Orthorhombic ScTiW from first principles

ScTiW was derived from ZrTiW (Imma) by replacing Zr by Sc.

How was it computed?
r2SCAN: meta-GGA DFT (our DFT code), gave the structure
PBEsol: plane-wave DFT (our DFT code), relaxed for itself

Computing times, on virtual CPUs of a shared AMD EPYC server
Method | k-points | One run
r2SCAN (our DFT code) | 10×10×10 | 94 s on 1 CPU
PBEsol (our DFT code) | 10×10×10 | 58 s on 1 CPU
SCAN (VASP) | 10×10×10 | not given
HSE06 (our DFT code) | 8×8×8 | 64 s on 8 CPUs
HISS (our DFT code) | 8×8×8 | 72 s on 8 CPUs
PBEsol+DMFT (w2dynamics) | 8×8×8 | not given
One run is the wall time to compute the 6-atom cell from scratch, at fixed geometry with those k-points, plus any analysis of its bands, orbitals and charges, which differs between methods. DMFT's k-points and times are for primitive cells, which can have fewer atoms, and one run covers its bands and all the iterations of its loop.

A machine-learned potential finds that this structure, once disturbed, distorts and gains at least 7 meV per atom. The plasma energy is the unscreened one, from the bands' slopes on the Fermi surface, which was sampled on a fine grid of its own, and not on the k-mesh. It is not the plasmon's energy, which is shifted by transitions between bands. Among metals that have been measured, Drude fits to optical data mostly come within 10% of such values for simple and noble metals. They are up to about 40% lower for transition metals and their compounds, and lower still for strongly correlated ones. The mean over directions is a root mean square. Spin-orbit coupling can matter with W: in tests on metals with 5d elements, it lowered the plasma energy by 5% typically and 17% at most. The product ρλ of resistivity and mean free path follows from the Fermi surface alone, which was sampled on a fine grid of its own, and not on the k-mesh. It assumes one mean free path λ for all electrons, and gives neither ρ nor λ by itself. The smaller it is, the less resistivity a thin film's or wire's surfaces add. As a guide to real films it is rough: among metals that have been measured, fits to resistivity against thickness match it for some, and are larger for most, at times tenfold. The mean over directions is a harmonic one. Spin-orbit coupling can matter with W: in tests on W and Pt, it raised ρλ by 10 to 25%.

Where are the atoms?
data_ScTiW
_symmetry_space_group_name_H-M 'Imma'
_symmetry_Int_Tables_number 74
_cell_length_a 5.255
_cell_length_b 5.633
_cell_length_c 7.682
_cell_angle_alpha 90
_cell_angle_beta 90
_cell_angle_gamma 90
loop_
_atom_site_label
_atom_site_fract_x
_atom_site_fract_y
_atom_site_fract_z
Ti1 0 0 0
Sc1 0 0.25 0.3792
W1 0.25 0.25 0.75

What does the calculation predict?
Property | Method and value
Formation energy (eV/atom) | r2SCAN gives 0.172, PBEsol gives 0.146
Volume per atom (Å³) | r2SCAN gives 18.95, PBEsol gives 18.35
Drude plasma energy (mean over directions), in eV | r2SCAN gives 3.60, PBEsol gives 3.84
Resistivity times mean free path, ρλ (mean over directions), in 10⁻¹⁶ Ω m² | r2SCAN gives 9.0, PBEsol gives 8.4

It has no band gap in r2SCAN, and the states at the Fermi level are mainly Ti d and Sc d. It has none in HSE06 or HISS either. Dynamical mean-field theory (PBEsol+DMFT in w2dynamics; U = 3.7 eV and J = 0.57 eV on Ti d) describes the paramagnet at 600 K. Such results depend on U and J. The paramagnet is a Fermi liquid. It has a mass enhancement of 1.1 and no large unscreened d moment.

What is known of its stability?
At 0 K, PBEsol finds no imaginary vibration at the zone centre, though the machine-learned potential PET-OMat-S finds it unstable, with imaginary vibration at the zone centre (down to 65i cm⁻¹). In r2SCAN it is unstable against its elements.